Computed properties of Al4AsO3 (I4/mmm)

Al4AsO3 was modelled from Sc4AsS3 (I4/mmm) by replacing Sc by Al, then replacing S by O.

The geometry is from r2SCAN (500 eV cutoff) under symmetry constraints. Values from PBEsol, the machine-learned potential SevenNet-0 and the hybrid HISS follow a separate relaxation.

Computing times, on virtual CPUs of a shared AMD EPYC server
Method | k-points | One run
r2SCAN | 10×10×10 | 55 s on 1 CPU
PBEsol | 10×10×10 | 26 s on 1 CPU
r2SCAN (second run) | 10×10×10 | 28 s on 1 CPU
HSE06 | 8×8×8 | 26 s on 6 CPUs
HISS | 8×8×8 | 43 s on 6 CPUs
SevenNet-0 | n/a | under 1 s on 1 CPU
One run is the wall time to compute the 8-atom cell from scratch, at fixed geometry with those k-points, plus any analysis of its bands, orbitals and charges, which differs between methods.

A machine-learned potential finds that this structure, once disturbed, distorts and gains at least 657 meV per atom. HISS tends to make a metal's bands too wide and its moments too large, so a GGA is often nearer to measurement. HISS is a doubly range-separated hybrid on PBE, with exact exchange only at middle range. The density of states is a broadened average over interpolated bands, and can be 20% or more from the value at the Fermi level itself.

The crystal is tetragonal (I4/mmm). Its primitive cell in fractional coordinates:
a, b, c = 5.504, 5.504, 5.504 Å; α, β, γ = 124.93°, 124.93°, 81.65°
O 0.5 0.5 0
O 0.75 0.25 0.5
O 0.25 0.75 0.5
Al 0.5 0 0.5
Al 0 0.5 0.5
Al 0.2865 0.2865 0
Al 0.7135 0.7135 0
As 0 0 0

Property | r2SCAN | PBEsol | SevenNet-0 | HISS
Formation energy (eV/atom) | −0.939 | −0.981 | −1.043 | n/a
Volume per atom (Å³) | 13.48 | 13.18 | 12.77 | 13.39
Density of states at E_F (states/eV per atom) | 0.31 | 0.36 | n/a | 0.23
Highest phonon at Γ (cm⁻¹) | 758 | 668 | 665 | 797

It has no band gap in r2SCAN, and the states at the Fermi level are mainly Al s and Al p. It has none in HSE06 or HISS either.

At 0 K, r2SCAN finds it unstable, with imaginary vibration at the zone centre (down to 376i cm⁻¹).